Relaxed structures: Mo2CoS4

Films of Mo2CoS4 with (100) faces were cut to different thicknesses. Each has the bulk's composition, and bare surfaces. The in-plane lattice was held at the bulk's, and all atoms relaxed.

Mo2CoS4 (C2/m), relaxed in PBEsol (VASP):
{"group": "C2/m", "cell": {"a": 12.154, "b": 3.159, "c": 5.847, "beta": 114.75}, "sites": [["Co", "2a", 0, 0, 0], ["Mo", "4i", 0.2386, 0.5, 0.6833], ["S", "4i", 0.0956, 0, 0.4263], ["S", "4i", 0.1314, 0.5, 0.975]]}

The (100) surface of Mo2CoS4 (C2/m), 5.5 Å film, relaxed in PBEsol (VASP):
7
Lattice="3.1591 0 0 0 5.8467 0 0 0 18.2676" pbc="T T F"
Mo 0 5.557 6.826
S 0 1.634 7.828
S 1.58 4.3 7.789
Co 1.58 2.545 9.134
S 0 3.455 10.44
S 1.58 0.79 10.478
Mo 0 5.379 11.441

The (100) surface of Mo2CoS4 (C2/m), 11.0 Å film, relaxed in PBEsol (VASP):
14
Lattice="3.1591 0 0 0 5.8467 0 0 0 23.7868" pbc="T T F"
Mo 0 5.565 6.828
S 0 1.688 7.781
S 1.58 4.345 7.853
Co 1.58 2.559 9.108
S 1.58 0.459 10.183
S 0 3.376 10.566
Mo 0 5.617 11.804
Mo 1.58 2.017 11.982
S 1.58 4.258 13.22
S 0 1.328 13.604
Co 0 5.075 14.679
S 0 3.289 15.934
S 1.58 0.099 16.006
Mo 1.58 2.069 16.959

The (100) surface of Mo2CoS4 (C2/m), 16.6 Å film, relaxed in PBEsol (VASP):
21
Lattice="3.1591 0 0 0 5.8467 0 0 0 29.3059" pbc="T T F"
Mo 0 5.56 6.829
S 0 1.689 7.773
S 1.58 4.346 7.861
Co 1.58 2.55 9.106
S 1.58 0.469 10.179
S 0 3.361 10.571
Mo 0 5.599 11.787
Mo 1.58 2.008 11.999
S 1.58 4.262 13.206
S 0 1.258 13.593
Co 0 5.089 14.653
S 0 3.074 15.713
S 1.58 0.07 16.1
Mo 1.58 2.324 17.307
Mo 0 4.58 17.519
S 0 0.971 18.735
S 1.58 3.863 19.127
Co 1.58 1.782 20.199
S 1.58 5.833 21.445
S 0 2.643 21.533
Mo 0 4.618 22.477
